Relaxed structures: NbCr2Se6

One point defect at a time was put into a sheet of NbCr2Se6: Nb-on-Cr antisite; Se vacancy (next to 1 Cr and 2 Nb); Se vacancy (next to 2 Cr and 1 Nb). The perfect cell has 27 atoms. Its lattice was held, and the atoms relaxed.

A sheet of NbCr2Se6, spin-polarized, relaxed in PBEsol:
27
Lattice="7.6271 6.6756 0 -9.5744 3.3266 0 0 0 16.2673" pbc="T T F"
Se -1.335 1.47 6.485
Se -7.598 3.711 6.536
Se 1.327 3.719 6.536
Se -1.984 4.804 6.485
Se 0.678 7.053 6.536
Se -2.633 8.138 6.485
Se -4.48 2.588 6.734
Se -5.129 5.922 6.734
Se 3.796 5.93 6.734
Nb 0 0 8.134
Cr 2.426 2.203 8.108
Nb -0.649 3.334 8.134
Cr 1.777 5.537 8.108
Nb -1.298 6.668 8.134
Cr 1.128 8.871 8.108
Cr -3.075 1.131 8.159
Cr -3.724 4.466 8.159
Cr -4.374 7.8 8.159
Se -5.743 4.072 9.533
Se 3.182 4.08 9.533
Se 2.533 7.414 9.533
Se -2.626 2.949 9.731
Se -3.275 6.283 9.731
Se 5.651 6.291 9.731
Se 0.686 1.864 9.783
Se 0.037 5.198 9.783
Se -0.612 8.532 9.783

A neutral Nb-on-Cr antisite in a sheet of NbCr2Se6, 27-atom cell, spin-polarized, relaxed in PBEsol:
27
Lattice="7.6271 6.6756 0 -9.5744 3.3266 0 0 0 16.2673" pbc="T T F"
Se -1.331 1.471 6.476
Se -7.643 3.682 6.499
Se 1.274 3.729 6.499
Se -2.005 4.803 6.486
Se -4.983 5.951 6.536
Se -2.653 8.132 6.486
Se 0.685 7.054 6.589
Se -4.476 2.591 6.736
Se 3.801 5.929 6.736
Cr -3.066 1.133 8.127
Nb -0.685 3.347 8.142
Cr -3.791 4.478 8.144
Cr 1.778 5.479 8.11
Nb -6.88 5.581 8.123
Nb 7.599 6.65 8.142
Cr -4.43 7.763 8.144
Cr 1.107 8.925 8.11
Nb -1.362 6.656 8.156
Se 2.505 7.409 9.488
Se -2.654 2.954 9.717
Se -5.679 3.984 9.679
Se 3.209 4.187 9.679
Se 5.626 6.276 9.717
Se 0.662 1.859 9.765
Se 0.028 5.197 9.785
Se -3.275 6.283 9.753
Se -0.621 8.53 9.785

A neutral Se vacancy (next to 1 Cr and 2 Nb) in a sheet of NbCr2Se6, 27-atom cell, spin-polarized, relaxed in PBEsol:
26
Lattice="7.6271 6.6756 0 -9.5744 3.3266 0 0 0 16.2673" pbc="T T F"
Se -2.081 4.903 6.352
Se -4.924 5.962 6.388
Se -2.686 8.011 6.352
Se 0.663 7.05 6.506
Se -1.254 1.486 6.594
Se -4.46 2.618 6.807
Se 3.826 5.91 6.807
Se 1.351 3.645 6.861
Se -7.603 3.789 6.861
Cr -6.53 5.649 7.928
Nb -0.956 3.593 8.036
Nb -2.135 9.647 8.036
Cr -3.815 4.664 8.113
Cr 1.767 5.705 8.15
Cr -4.383 7.582 8.113
Cr 1.182 8.711 8.15
Cr -3.084 1.13 8.184
Nb -1.356 6.657 8.15
Se -5.762 4.077 9.491
Se 3.167 4.069 9.491
Se -2.694 3.06 9.716
Se 5.629 6.163 9.716
Se 2.583 7.424 9.657
Se 0.004 5.151 9.791
Se -3.299 6.279 9.786
Se -0.66 8.563 9.791

A neutral Se vacancy (next to 2 Cr and 1 Nb) in a sheet of NbCr2Se6, 27-atom cell, spin-polarized, relaxed in PBEsol:
26
Lattice="7.6271 6.6756 0 -9.5744 3.3266 0 0 0 16.2673" pbc="T T F"
Se -1.285 1.401 6.504
Se 1.335 3.71 6.5
Se -1.928 4.815 6.481
Se 0.682 7.064 6.5
Se -2.613 8.221 6.504
Se -4.486 2.583 6.698
Se -5.136 5.925 6.698
Se 3.794 5.929 6.741
Cr -3.111 1.164 8.134
Nb -0.592 3.277 8.125
Cr -3.667 4.477 8.081
Cr 1.779 5.537 8.124
Nb -1.266 6.742 8.125
Cr -4.395 7.756 8.134
Cr 2.491 2.346 8.154
Cr 1.242 8.762 8.154
Nb 7.367 6.625 8.333
Se -5.776 4.066 9.415
Se 3.188 4.124 9.565
Se 2.555 7.376 9.565
Se -2.639 2.99 9.692
Se -3.272 6.241 9.692
Se 0.711 1.845 9.78
Se 0.015 5.194 9.763
Se 5.533 6.268 9.827
Se -0.596 8.559 9.78
